Relaxed structures: MgO

Films of MgO with (11-20) faces were cut to different thicknesses. Each has the bulk's composition, and bare surfaces. The in-plane lattice was held at the bulk's, and all atoms relaxed.

The (11-20) surface of MgO (P63mc), 5.0 Å film, relaxed in PBEsol (VASP):
12
Lattice="5.0158 0 0 0 5.7173 0 0 0 16.3007" pbc="T T F"
O 3.039 0.957 6.52
O 0.531 4.76 6.52
Mg 4.943 0.848 6.621
Mg 2.435 4.869 6.621
O 0.519 1.906 8.15
Mg 2.508 1.913 8.15
Mg 0 3.804 8.15
O 3.027 3.811 8.15
Mg 4.943 0.848 9.679
Mg 2.435 4.869 9.679
O 3.039 0.957 9.78
O 0.531 4.76 9.78

The (11-20) surface of MgO (P63mc), 6.6 Å film, relaxed in PBEsol (VASP):
16
Lattice="5.0158 0 0 0 5.7173 0 0 0 17.9511" pbc="T T F"
O 3.039 0.954 6.518
O 0.531 4.764 6.518
Mg 4.939 0.845 6.639
Mg 2.431 4.873 6.639
Mg 2.5 1.915 8.117
Mg 5.008 3.802 8.117
O 0.511 1.902 8.157
O 3.019 3.816 8.157
Mg 5.008 0.943 9.834
O 3.019 0.957 9.794
O 0.511 4.76 9.794
Mg 2.5 4.774 9.834
Mg 2.431 2.014 11.312
Mg 4.939 3.703 11.312
O 0.531 1.905 11.434
O 3.039 3.812 11.434

The (11-20) surface of MgO (P63mc), 8.3 Å film, relaxed in PBEsol (VASP):
20
Lattice="5.0158 0 0 0 5.7173 0 0 0 19.6015" pbc="T T F"
O 3.036 0.953 6.519
O 0.528 4.765 6.519
Mg 4.937 0.847 6.632
Mg 2.429 4.87 6.632
O 0.511 1.906 8.148
Mg 2.499 1.912 8.125
O 3.018 3.811 8.148
Mg 5.007 3.805 8.125
Mg 5.006 0.949 9.801
O 3.009 0.963 9.801
O 0.501 4.754 9.801
Mg 2.498 4.768 9.801
O 0.511 1.906 11.453
Mg 2.499 1.912 11.476
O 3.018 3.811 11.453
Mg 5.007 3.805 11.476
Mg 4.937 0.847 12.969
Mg 2.429 4.87 12.969
O 3.036 0.953 13.082
O 0.528 4.765 13.082

The (11-20) surface of MgO (P63mc), 9.9 Å film, relaxed in PBEsol (VASP):
24
Lattice="5.0158 0 0 0 5.7173 0 0 0 21.2519" pbc="T T F"
O 3.035 0.953 6.517
O 0.527 4.764 6.517
Mg 4.936 0.846 6.634
Mg 2.428 4.871 6.634
Mg 2.497 1.912 8.122
Mg 5.005 3.805 8.122
O 0.509 1.906 8.151
O 3.017 3.811 8.151
Mg 5.004 0.95 9.809
O 3.009 0.959 9.794
O 0.501 4.759 9.794
Mg 2.496 4.767 9.809
Mg 2.496 1.909 11.443
Mg 5.004 3.809 11.443
O 0.501 1.9 11.458
O 3.009 3.817 11.458
Mg 5.005 0.946 13.13
O 3.017 0.952 13.101
O 0.509 4.765 13.101
Mg 2.497 4.771 13.13
Mg 2.428 2.012 14.618
Mg 4.936 3.705 14.618
O 0.527 1.906 14.735
O 3.035 3.811 14.735
